Relaxed structures: SrSbNO2

In SrSbNO2, every Sr atom was replaced by Ca or Pb. Each began in the structure of SrSbNO2, and the atoms and the lattice relaxed within its symmetry.

SrSbNO2 (Ima2), relaxed in r2SCAN (our DFT code):
{"group": "Ima2", "cell": {"a": 8.245, "b": 5.648, "c": 5.642}, "sites": [["N", "4b", 0.25, 0.6928, 0.7241], ["O", "4a", 0, 0, 0.536], ["O", "4b", 0.25, 0.2121, 0.8191], ["Sb", "4b", 0.25, 0.5166, 0.0277], ["Sr", "4a", 0, 0, 0.0203]]}

SrSbNO2 (Ima2), relaxed in revPBE0 (VASP):
{"group": "Ima2", "cell": {"a": 8.249, "b": 5.66, "c": 5.655}, "sites": [["N", "4b", 0.25, 0.6929, 0.7245], ["O", "4a", 0, 0, 0.5365], ["O", "4b", 0.25, 0.2132, 0.8177], ["Sb", "4b", 0.25, 0.5173, 0.0279], ["Sr", "4a", 0, 0, 0.0205]]}

SrSbNO2 (Ima2), relaxed in LDA (SIESTA):
{"group": "Ima2", "cell": {"a": 8.379, "b": 5.62, "c": 5.613}, "sites": [["N", "4b", 0.25, 0.6774, 0.7095], ["O", "4a", 0, 0, 0.5394], ["O", "4b", 0.25, 0.2002, 0.8327], ["Sb", "4b", 0.25, 0.5162, 0.0277], ["Sr", "4a", 0, 0, 0.018]]}

CaSbNO2 (Ima2), unstable to distortion according to a learned potential, relaxed in PBEsol (our DFT code):
{"group": "Ima2", "cell": {"a": 8.12, "b": 5.54, "c": 5.545}, "sites": [["Ca", "4a", 0, 0, 0.9912], ["N", "4b", 0.25, 0.1685, 0.8], ["O", "4a", 0, 0, 0.4453], ["O", "4b", 0.25, 0.6938, 0.6613], ["Sb", "4b", 0.25, 0.0165, 0.4751]]}

CaSbNO2 (Ima2), unstable to distortion according to a learned potential, relaxed in mBEEF (VASP):
{"group": "Ima2", "cell": {"a": 8.119, "b": 5.56, "c": 5.564}, "sites": [["Ca", "4a", 0, 0, 0.9888], ["N", "4b", 0.25, 0.1749, 0.7934], ["O", "4a", 0, 0, 0.4507], ["O", "4b", 0.25, 0.6988, 0.6659], ["Sb", "4b", 0.25, 0.0163, 0.474]]}

CaSbNO2 (Ima2), unstable to distortion according to a learned potential, relaxed in revPBE0 (VASP):
{"group": "Ima2", "cell": {"a": 8.104, "b": 5.56, "c": 5.557}, "sites": [["Ca", "4a", 0, 0, 0.0127], ["N", "4b", 0.25, 0.6738, 0.7056], ["O", "4a", 0, 0, 0.5497], ["O", "4b", 0.25, 0.1985, 0.8334], ["Sb", "4b", 0.25, 0.5172, 0.0258]]}

CaSbNO2 (Ima2), unstable to distortion according to a learned potential, relaxed in HSE06 (our DFT code):
{"group": "Ima2", "cell": {"a": 8.056, "b": 5.528, "c": 5.531}, "sites": [["Ca", "4a", 0, 0, 0.9883], ["N", "4b", 0.25, 0.1738, 0.7944], ["O", "4a", 0, 0, 0.4498], ["O", "4b", 0.25, 0.6979, 0.6658], ["Sb", "4b", 0.25, 0.017, 0.4745]]}

PbSbNO2 (Ima2), relaxed in PBEsol (our DFT code):
{"group": "Ima2", "cell": {"a": 8.268, "b": 5.719, "c": 5.677}, "sites": [["N", "4b", 0.25, 0.691, 0.7254], ["O", "4a", 0, 0, 0.5174], ["O", "4b", 0.25, 0.2202, 0.8051], ["Pb", "4a", 0, 0, 0.0453], ["Sb", "4b", 0.25, 0.5147, 0.034]]}

PbSbNO2 (Ima2), relaxed in mBEEF (VASP):
{"group": "Ima2", "cell": {"a": 8.235, "b": 5.749, "c": 5.7}, "sites": [["N", "4b", 0.25, 0.1932, 0.7281], ["O", "4a", 0, 0, 0.0156], ["O", "4b", 0.25, 0.723, 0.7971], ["Pb", "4a", 0, 0, 0.5518], ["Sb", "4b", 0.25, 0.0152, 0.0347]]}

PbSbNO2 (Ima2), relaxed in revPBE0 (VASP):
{"group": "Ima2", "cell": {"a": 8.21, "b": 5.75, "c": 5.701}, "sites": [["N", "4b", 0.25, 0.6951, 0.7321], ["O", "4a", 0, 0, 0.5147], ["O", "4b", 0.25, 0.2257, 0.7911], ["Pb", "4a", 0, 0, 0.0531], ["Sb", "4b", 0.25, 0.5171, 0.0362]]}

PbSbNO2 (Ima2), relaxed in HSE06 (our DFT code):
{"group": "Ima2", "cell": {"a": 8.16, "b": 5.737, "c": 5.686}, "sites": [["N", "4b", 0.25, 0.6957, 0.7339], ["O", "4a", 0, 0, 0.5132], ["O", "4b", 0.25, 0.2263, 0.7875], ["Pb", "4a", 0, 0, 0.0552], ["Sb", "4b", 0.25, 0.5176, 0.0373]]}

PbSbNO2 (Ima2), relaxed in LDA (SIESTA):
{"group": "Ima2", "cell": {"a": 8.402, "b": 5.701, "c": 5.659}, "sites": [["N", "4b", 0.25, 0.6816, 0.7164], ["O", "4a", 0, 0, 0.5205], ["O", "4b", 0.25, 0.2105, 0.82], ["Pb", "4a", 0, 0, 0.0366], ["Sb", "4b", 0.25, 0.5147, 0.0338]]}

CaSbNO2 (Ima2), held on the lattice of SrSbNO2, relaxed in r2SCAN (our DFT code):
{"group": "Ima2", "cell": {"a": 8.245, "b": 5.647, "c": 5.642}, "sites": [["Ca", "4a", 0, 0, 0.0081], ["N", "4b", 0.25, 0.6746, 0.7054], ["O", "4a", 0, 0, 0.5527], ["O", "4b", 0.25, 0.1986, 0.8362], ["Sb", "4b", 0.25, 0.5168, 0.0248]]}

CaSbNO2 (Ima2), held on the lattice of SrSbNO2, relaxed in PBEsol (our DFT code):
{"group": "Ima2", "cell": {"a": 8.286, "b": 5.641, "c": 5.632}, "sites": [["Ca", "4a", 0, 0, 0.0056], ["N", "4b", 0.25, 0.67, 0.7008], ["O", "4a", 0, 0, 0.5568], ["O", "4b", 0.25, 0.1951, 0.8393], ["Sb", "4b", 0.25, 0.5164, 0.0247]]}

CaSbNO2 (Ima2), held on the lattice of SrSbNO2, relaxed in mBEEF (VASP):
{"group": "Ima2", "cell": {"a": 8.271, "b": 5.671, "c": 5.661}, "sites": [["Ca", "4a", 0, 0, 0.0085], ["N", "4b", 0.25, 0.6766, 0.7071], ["O", "4a", 0, 0, 0.5511], ["O", "4b", 0.25, 0.2005, 0.8354], ["Sb", "4b", 0.25, 0.5165, 0.025]]}

CaSbNO2 (Ima2), held on the lattice of SrSbNO2, relaxed in revPBE0 (VASP):
{"group": "Ima2", "cell": {"a": 8.249, "b": 5.66, "c": 5.655}, "sites": [["Ca", "4a", 0, 0, 0.5098], ["N", "4b", 0.25, 0.1759, 0.7068], ["O", "4a", 0, 0, 0.0514], ["O", "4b", 0.25, 0.7008, 0.834], ["Sb", "4b", 0.25, 0.0174, 0.0252]]}

CaSbNO2 (Ima2), held on the lattice of SrSbNO2, relaxed in HSE06 (our DFT code):
{"group": "Ima2", "cell": {"a": 8.203, "b": 5.629, "c": 5.626}, "sites": [["Ca", "4a", 0, 0, 0.5087], ["N", "4b", 0.25, 0.1758, 0.7067], ["O", "4a", 0, 0, 0.052], ["O", "4b", 0.25, 0.7001, 0.8349], ["Sb", "4b", 0.25, 0.0172, 0.0249]]}
